Relaxed structures: V8Sn

The outermost plane of Sn on both faces of a (101) film of V8Sn was replaced by Si, Ge or Pb. The film has 36 atoms in its cell. They relaxed, at the in-plane lattice that an earlier step gave it.

A (101) film of V8Sn, about 12 Å thick ({310} on the underlying cubic axes), relaxed in PBEsol:
36
Lattice="6.5908 0 0 -0.3498 6.5815 0 0 0 23.5987" pbc="T T F"
V 1.953 0.268 6.819
V 3.744 2.7 6.819
V 6.077 4.617 6.819
Sn 5.851 0.701 6.994
V 1.462 2.773 7.572
V 3.549 4.974 7.572
V 3.423 0.907 8.389
V 5.516 3.116 8.389
V 1.082 5.224 8.498
V 1.098 1.102 9.321
V 5.199 5.426 9.321
V 3.117 3.294 9.439
Sn 5.216 1.304 10.393
V 0.718 3.54 10.397
V 2.744 5.677 10.397
V 2.59 1.502 11.273
V 4.879 3.915 11.273
V 0.383 5.886 11.332
V 0.502 1.815 12.326
V 2.36 4.012 12.267
V 4.455 5.984 12.326
Sn 4.468 2.013 13.206
V -0.002 4.222 13.202
V 2.025 6.359 13.202
V 6.567 0.023 14.16
V 1.994 2.215 14.278
V 4.135 4.472 14.278
V 1.661 4.674 15.101
V 4.167 0.202 15.209
V 6.261 2.41 15.209
V 1.631 0.544 16.027
V 5.784 4.924 16.027
Sn 3.832 2.616 16.605
V 5.94 0.617 16.78
V 1.14 3.049 16.78
V 3.257 5.282 16.78

A (101) film of V8Sn, about 12 Å thick ({310} on the underlying cubic axes), with Si for the outermost Sn, relaxed in PBEsol:
36
Lattice="6.5908 0 0 -0.3498 6.5815 0 0 0 22.9733" pbc="T T F"
V 1.814 0.303 6.54
V 3.861 2.588 6.507
V 6.034 4.754 6.54
Si 5.944 0.614 7.101
V 1.469 2.736 7.253
V 3.587 4.969 7.253
V 3.471 0.882 8.064
V 5.545 3.069 8.064
V 1.053 5.251 8.168
V 1.101 1.119 9.035
V 5.182 5.423 9.035
V 3.123 3.288 9.083
Sn 5.209 1.31 10.091
V 0.712 3.55 10.079
V 2.733 5.682 10.079
V 2.593 1.512 10.966
V 4.868 3.912 10.966
V 0.378 5.891 11.028
V 2.365 4.007 11.945
V 0.5 1.805 12.007
V 4.465 5.987 12.007
Sn 4.474 2.007 12.883
V 0.009 4.217 12.895
V 2.03 6.348 12.895
V 6.56 0.029 13.891
V 1.992 2.198 13.938
V 4.152 4.476 13.938
V 1.689 4.648 14.805
V 4.139 0.249 14.909
V 6.212 2.435 14.909
V 1.623 0.581 15.72
V 5.747 4.93 15.72
Si 3.74 2.704 15.872
V 1.278 3.014 16.434
V 3.299 5.145 16.434
V 5.822 0.729 16.466

A (101) film of V8Sn, about 12 Å thick ({310} on the underlying cubic axes), with Ge for the outermost Sn, relaxed in PBEsol:
36
Lattice="6.5908 0 0 -0.3498 6.5815 0 0 0 22.9733" pbc="T T F"
V 1.832 0.282 6.548
V 3.826 2.622 6.504
V 6.057 4.737 6.548
Ge 5.895 0.66 6.956
V 1.475 2.757 7.252
V 3.566 4.962 7.252
V 3.459 0.885 8.062
V 5.541 3.08 8.062
V 1.082 5.224 8.186
V 1.097 1.11 9.025
V 5.191 5.427 9.025
V 3.127 3.284 9.097
Sn 5.209 1.31 10.088
V 0.713 3.542 10.083
V 2.742 5.681 10.083
V 2.592 1.508 10.963
V 4.873 3.913 10.963
V 0.379 5.891 11.023
V 0.501 1.809 12.01
V 2.364 4.008 11.951
V 4.461 5.985 12.01
Sn 4.474 2.007 12.885
V 0.001 4.217 12.89
V 2.03 6.356 12.89
V 6.556 0.033 13.876
V 1.996 2.207 13.949
V 4.143 4.472 13.949
V 1.661 4.675 14.787
V 4.143 0.237 14.911
V 6.224 2.432 14.911
V 1.617 0.56 15.721
V 5.768 4.937 15.721
Ge 3.789 2.657 16.017
V 1.261 3.036 16.425
V 3.277 5.161 16.425
V 5.858 0.695 16.469

A (101) film of V8Sn, about 12 Å thick ({310} on the underlying cubic axes), with Pb for the outermost Sn, relaxed in PBEsol:
36
Lattice="6.5908 0 0 -0.3498 6.5815 0 0 0 22.9733" pbc="T T F"
V 1.964 0.255 6.514
Pb 5.815 0.736 6.497
V 3.707 2.735 6.507
V 6.091 4.606 6.514
V 1.467 2.793 7.266
V 3.529 4.968 7.266
V 3.415 0.91 8.075
V 5.513 3.123 8.075
V 1.094 5.212 8.2
V 1.096 1.094 8.998
V 5.206 5.429 8.998
V 3.119 3.292 9.141
Sn 5.218 1.302 10.073
V 0.717 3.533 10.088
V 2.751 5.678 10.088
V 2.591 1.498 10.959
V 4.882 3.915 10.959
V 0.383 5.887 11.019
V 0.502 1.819 12.015
V 2.36 4.012 11.954
V 4.451 5.984 12.015
Sn 4.466 2.015 12.9
V -0.008 4.221 12.885
V 2.026 6.365 12.885
V 6.564 0.025 13.833
V 1.997 2.223 13.975
V 4.127 4.469 13.975
V 1.649 4.686 14.773
V 4.17 0.194 14.899
V 6.269 2.407 14.899
V 1.626 0.524 15.707
V 5.804 4.93 15.707
V 5.977 0.582 16.467
Pb 3.869 2.581 16.477
V 1.128 3.062 16.459
V 3.243 5.292 16.459
